Relaxed structures from a DFT study of Be on Si's site in SiC (F-43m)

They can include metastable forms, forms that only their symmetry keeps from distorting, and reference structures, such as a clean host or a free molecule. Many lattices were held, and may come from another functional.

A supercell with the defect (1 Be, 32 C and 31 Si atoms, charge -2), relaxed in r2SCAN:
64
Lattice="0 8.7081 0 -8.7081 0 0 0 0 8.7081" pbc="T T T"
Si -6.557 2.151 0.02
Si -2.149 6.559 0.02
C -7.611 1.097 1.099
C -3.265 1.087 1.089
C -5.441 3.267 1.086
C -1.089 3.263 1.089
C -7.621 5.444 1.089
C -3.269 5.439 1.086
C -5.445 7.619 1.089
C -1.099 7.609 1.099
Si -6.557 0.022 2.149
Si -8.686 2.151 2.149
Si -0.02 6.559 2.149
Si -2.149 8.688 2.149
Si -4.354 2.173 2.171
Si -6.535 4.354 2.171
Si -2.171 4.356 2.171
Si -4.352 6.537 2.171
C -5.441 1.084 3.269
C -1.089 1.087 3.265
C -7.624 3.267 3.269
C -3.266 3.264 3.266
C -5.444 5.442 3.266
C -1.086 5.439 3.269
C -7.621 7.619 3.265
C -3.269 7.622 3.269
Si -8.707 0.001 4.353
Si -4.353 0.001 4.353
Si -6.535 2.173 4.352
Si -2.171 2.173 4.354
Si -8.707 4.355 4.353
Si -4.353 4.355 4.353
Si -6.535 6.537 4.354
Si -2.171 6.537 4.352
C -7.621 1.087 5.445
C -3.269 1.084 5.441
C -5.444 3.264 5.444
C -1.086 3.267 5.441
C -7.624 5.439 5.441
C -3.266 5.442 5.444
C -5.441 7.622 5.441
C -1.089 7.619 5.445
Si -4.352 2.173 6.535
Si -6.535 4.356 6.535
Si -2.171 4.354 6.535
Si -4.354 6.537 6.535
Si -2.149 0.022 6.557
Si -0.02 2.151 6.557
Si -8.686 6.559 6.557
Si -6.557 8.688 6.557
C -5.445 1.087 7.621
C -1.099 1.097 7.611
C -7.621 3.263 7.621
C -3.269 3.267 7.624
C -5.441 5.439 7.624
C -1.089 5.444 7.621
C -7.611 7.609 7.611
C -3.265 7.619 7.621
Be -8.707 0.001 8.707
Si -4.353 0.001 8.707
Si -2.149 2.151 8.686
Si -8.707 4.355 8.707
Si -4.353 4.355 8.707
Si -6.557 6.559 8.686

A supercell with the defect (1 Be, 108 C and 107 Si atoms, charge -2), relaxed in r2SCAN:
216
Lattice="0 13.0622 0 -13.0622 0 0 0 0 13.0622" pbc="T T T"
Si -8.721 0 0
Si -4.341 0 0
Be 0.001 0.001 -0.001
Si -10.915 2.147 0.021
Si -6.531 2.175 0
Si 0 4.341 0
Si -8.712 4.35 0.003
Si -10.887 6.531 0
Si -6.531 6.531 0
Si -2.175 6.531 0
Si -4.35 8.712 0.003
Si 0 8.721 0
Si -6.531 10.888 0
Si -2.147 10.916 0.02
C -11.964 1.098 1.099
C -7.62 1.088 1.089
C -3.263 1.088 1.088
C -9.792 3.27 1.085
C -5.443 3.265 1.089
C -1.088 3.263 1.088
C -11.974 5.442 1.089
C -7.618 5.444 1.088
C -3.266 5.442 1.089
C -9.797 7.62 1.089
C -5.444 7.618 1.088
C -1.088 7.62 1.088
C -11.974 9.799 1.088
C -7.62 9.797 1.089
C -3.27 9.793 1.085
C -9.799 11.974 1.088
C -5.442 11.974 1.088
C -1.098 11.964 1.098
Si -10.915 0.021 2.147
Si -13.041 2.147 2.147
Si -0.02 10.916 2.147
Si -2.147 13.042 2.147
Si -6.531 0 2.175
Si -8.716 2.176 2.176
Si -4.344 2.17 2.17
Si -10.887 4.346 2.176
Si -2.17 4.345 2.17
Si -6.531 4.352 2.175
Si -8.71 6.531 2.175
Si -4.352 6.531 2.175
Si 0 6.531 2.175
Si -10.892 8.718 2.17
Si -6.531 8.71 2.175
Si -2.175 8.717 2.175
Si -8.718 10.893 2.17
Si -4.346 10.887 2.175
C -9.792 1.085 3.27
C -5.442 1.089 3.266
C -1.088 1.088 3.263
C -11.977 3.27 3.27
C -7.619 3.266 3.266
C -3.265 3.265 3.265
C -9.796 5.443 3.266
C -5.442 5.442 3.266
C -1.089 5.442 3.266
C -11.973 7.62 3.266
C -7.62 7.62 3.266
C -3.266 7.619 3.266
C -9.797 9.797 3.265
C -5.443 9.796 3.266
C -1.085 9.793 3.27
C -11.974 11.974 3.263
C -7.62 11.973 3.266
C -3.27 11.978 3.27
Si 0 0 4.341
Si -10.887 2.176 4.346
Si -2.17 2.17 4.344
Si -10.892 10.893 4.344
Si -2.175 10.887 4.346
Si -8.712 0.003 4.35
Si -6.531 2.175 4.352
Si -13.059 4.351 4.35
Si -8.71 4.353 4.353
Si -4.351 4.351 4.351
Si -10.887 6.531 4.352
Si -6.531 6.531 4.353
Si -2.175 6.531 4.352
Si -8.711 8.711 4.351
Si -4.352 8.71 4.352
Si -0.003 8.712 4.35
Si -6.531 10.887 4.352
Si -4.35 13.06 4.35
C -11.974 1.088 5.442
C -7.618 1.088 5.444
C -3.266 1.089 5.442
C -9.796 3.266 5.444
C -5.442 3.266 5.442
C -1.089 3.265 5.443
C -11.974 5.444 5.444
C -7.62 5.443 5.443
C -3.266 5.442 5.442
C -9.797 7.62 5.442
C -5.443 7.619 5.443
C -1.088 7.618 5.444
C -11.973 9.797 5.442
C -7.62 9.796 5.442
C -3.266 9.796 5.443
C -9.797 11.973 5.443
C -5.444 11.974 5.444
C -1.088 11.974 5.442
Si -10.887 0 6.531
Si -6.531 0 6.531
Si -2.175 0 6.531
Si -8.71 2.175 6.531
Si -4.352 2.175 6.531
Si 0 2.175 6.531
Si -10.887 4.352 6.531
Si -6.531 4.353 6.531
Si -2.175 4.352 6.531
Si -8.709 6.531 6.531
Si -4.353 6.531 6.531
Si 0 6.531 6.531
Si -10.887 8.71 6.531
Si -6.531 8.71 6.531
Si -2.175 8.71 6.531
Si -8.71 10.887 6.531
Si -4.352 10.887 6.531
Si 0 10.888 6.531
C -9.797 1.089 7.62
C -5.444 1.088 7.618
C -1.089 1.088 7.62
C -11.973 3.265 7.62
C -7.62 3.265 7.62
C -3.266 3.266 7.619
C -9.797 5.442 7.62
C -5.443 5.443 7.62
C -1.088 5.444 7.618
C -11.974 7.618 7.618
C -7.62 7.619 7.62
C -3.266 7.62 7.62
C -9.796 9.796 7.619
C -5.442 9.796 7.62
C -1.089 9.797 7.62
C -11.974 11.974 7.62
C -7.618 11.974 7.618
C -3.266 11.973 7.62
Si -4.35 0.003 8.712
Si 0 0 8.721
Si -10.893 2.17 8.718
Si -6.531 2.175 8.71
Si -2.176 2.176 8.716
Si -8.711 4.351 8.711
Si -4.353 4.353 8.71
Si -0.003 4.35 8.712
Si -10.887 6.531 8.71
Si -6.531 6.531 8.709
Si -2.175 6.531 8.71
Si -13.059 8.712 8.712
Si -8.71 8.71 8.71
Si -4.351 8.711 8.711
Si -10.887 10.887 8.716
Si -6.531 10.887 8.71
Si -2.17 10.893 8.718
Si -8.712 13.059 8.712
C -11.974 1.088 9.8
C -7.62 1.089 9.797
C -3.27 1.085 9.792
C -9.798 3.265 9.798
C -5.444 3.266 9.796
C -1.085 3.27 9.792
C -11.973 5.442 9.797
C -7.62 5.442 9.797
C -3.266 5.443 9.796
C -9.796 7.619 9.796
C -5.442 7.62 9.797
C -1.089 7.62 9.797
C -11.977 9.792 9.792
C -7.619 9.796 9.796
C -3.265 9.797 9.797
C -9.792 11.977 9.792
C -5.443 11.973 9.797
C -1.088 11.974 9.799
Si -6.531 0 10.887
Si -2.147 0.021 10.915
Si -0.021 2.147 10.915
Si -8.718 2.17 10.893
Si -4.346 2.176 10.887
Si -10.893 4.344 10.893
Si -2.176 4.346 10.887
Si -6.531 4.352 10.887
Si -8.71 6.531 10.887
Si -4.352 6.531 10.887
Si 0 6.531 10.887
Si -10.887 8.716 10.887
Si -6.531 8.71 10.887
Si -2.17 8.718 10.892
Si -13.041 10.915 10.915
Si -8.716 10.887 10.887
Si -4.344 10.893 10.892
Si -10.915 13.041 10.915
C -9.8 1.088 11.974
C -5.442 1.088 11.974
C -1.099 1.098 11.964
C -11.974 3.263 11.974
C -7.62 3.265 11.973
C -3.27 3.27 11.977
C -9.797 5.442 11.973
C -5.444 5.444 11.974
C -1.089 5.442 11.974
C -11.974 7.62 11.974
C -7.618 7.618 11.974
C -3.266 7.62 11.973
C -9.792 9.792 11.977
C -5.442 9.797 11.973
C -1.088 9.799 11.974
C -11.964 11.963 11.964
C -7.62 11.974 11.974
C -3.263 11.974 11.974
Si -2.147 2.147 13.041
Si -10.915 10.915 13.041
Si -4.35 4.351 13.059
Si -8.712 8.712 13.059

A supercell with the defect (1 Be, 32 C and 31 Si atoms, charge -2), relaxed in HSE06 with r2SCAN's correction to the forces for the k-mesh:
64
Lattice="0 8.6873 0 -8.6873 0 0 0 0 8.6873" pbc="T T T"
Si -6.542 2.146 0.019
Si -2.144 6.544 0.019
C -7.595 1.093 1.094
C -3.257 1.085 1.087
C -5.428 3.259 1.083
C -1.087 3.255 1.087
C -7.603 5.43 1.087
C -3.261 5.426 1.083
C -5.432 7.601 1.087
C -1.095 7.593 1.095
Si -6.542 0.021 2.144
Si -8.666 2.145 2.144
Si -0.019 6.544 2.144
Si -2.144 8.668 2.144
Si -4.344 2.168 2.166
Si -6.519 4.343 2.166
Si -2.166 4.346 2.166
Si -4.342 6.521 2.166
C -5.428 1.081 3.261
C -1.087 1.085 3.257
C -7.606 3.259 3.261
C -3.258 3.256 3.258
C -5.431 5.429 3.258
C -1.083 5.426 3.261
C -7.603 7.601 3.257
C -3.261 7.604 3.261
Si -8.686 0.001 4.343
Si -4.343 0.001 4.343
Si -6.519 2.168 4.342
Si -2.166 2.168 4.344
Si -8.686 4.345 4.343
Si -4.343 4.345 4.343
Si -6.519 6.521 4.344
Si -2.166 6.521 4.342
C -7.602 1.085 5.432
C -3.261 1.081 5.428
C -5.431 3.256 5.431
C -1.083 3.259 5.428
C -7.606 5.427 5.428
C -3.258 5.429 5.431
C -5.428 7.604 5.428
C -1.087 7.601 5.432
Si -2.144 0.021 6.542
Si -0.019 2.146 6.542
Si -4.342 2.168 6.519
Si -6.519 4.346 6.519
Si -2.166 4.343 6.519
Si -8.666 6.544 6.542
Si -4.344 6.521 6.519
Si -6.542 8.668 6.542
C -5.432 1.085 7.602
C -1.094 1.093 7.595
C -7.602 3.255 7.602
C -3.261 3.259 7.606
C -5.428 5.427 7.606
C -1.087 5.43 7.603
C -7.595 7.593 7.595
C -3.257 7.601 7.603
Si -4.343 0.001 8.686
Be 0.001 0.001 8.686
Si -2.144 2.145 8.666
Si -8.686 4.345 8.686
Si -4.343 4.345 8.686
Si -6.542 6.544 8.666

A supercell with the defect (1 Be, 32 C and 31 Si atoms, charge -2), relaxed in PBEsol with r2SCAN's correction to the forces for the k-mesh:
64
Lattice="0 8.7165 0 -8.7165 0 0 0 0 8.7165" pbc="T T T"
Si -6.564 2.152 0.019
Si -4.357 4.359 -0.001
Si -2.15 6.566 0.019
C -7.624 1.092 1.094
C -3.268 1.089 1.09
C -5.447 3.269 1.086
C -1.091 3.266 1.091
C -7.628 5.449 1.09
C -3.271 5.445 1.086
C -5.451 7.626 1.091
C -1.094 7.623 1.094
Si -6.564 0.021 2.151
Si -8.695 2.152 2.151
Si -4.359 2.175 2.173
Si -6.541 4.358 2.173
Si -2.173 4.361 2.173
Si -4.356 6.543 2.173
Si -0.019 6.566 2.15
Si -2.15 8.698 2.15
C -5.447 1.084 3.271
C -1.09 1.089 3.268
C -7.632 3.269 3.271
C -3.269 3.267 3.269
C -5.449 5.447 3.269
C -1.086 5.445 3.271
C -7.628 7.626 3.268
C -3.271 7.63 3.271
Si -8.716 0.001 4.357
Si -4.357 0.001 4.357
Si -6.541 2.175 4.356
Si -2.173 2.175 4.359
Si -4.357 4.359 4.357
Si 0.001 4.359 4.357
Si -6.541 6.543 4.359
Si -2.173 6.543 4.356
C -3.271 1.084 5.447
C -5.449 3.267 5.449
C -1.086 3.269 5.447
C -7.632 5.445 5.447
C -3.269 5.447 5.449
C -5.447 7.63 5.447
C -7.628 1.088 5.451
C -1.091 7.626 5.451
Si -4.356 2.175 6.541
Si -6.541 4.36 6.541
Si -2.173 4.358 6.541
Si -4.359 6.543 6.541
Si -2.151 0.021 6.564
Si -0.019 2.152 6.564
Si -8.695 6.566 6.564
Si -6.564 8.697 6.564
C -5.451 1.088 7.628
C -1.094 1.092 7.624
C -7.628 3.266 7.628
C -3.271 3.269 7.632
C -5.447 5.445 7.632
C -1.09 5.449 7.628
C -7.624 7.622 7.624
C -3.268 7.626 7.628
Be -8.715 0.002 8.715
Si -4.357 0.001 8.716
Si -2.151 2.152 8.696
Si -8.716 4.359 8.716
Si -6.564 6.566 8.695
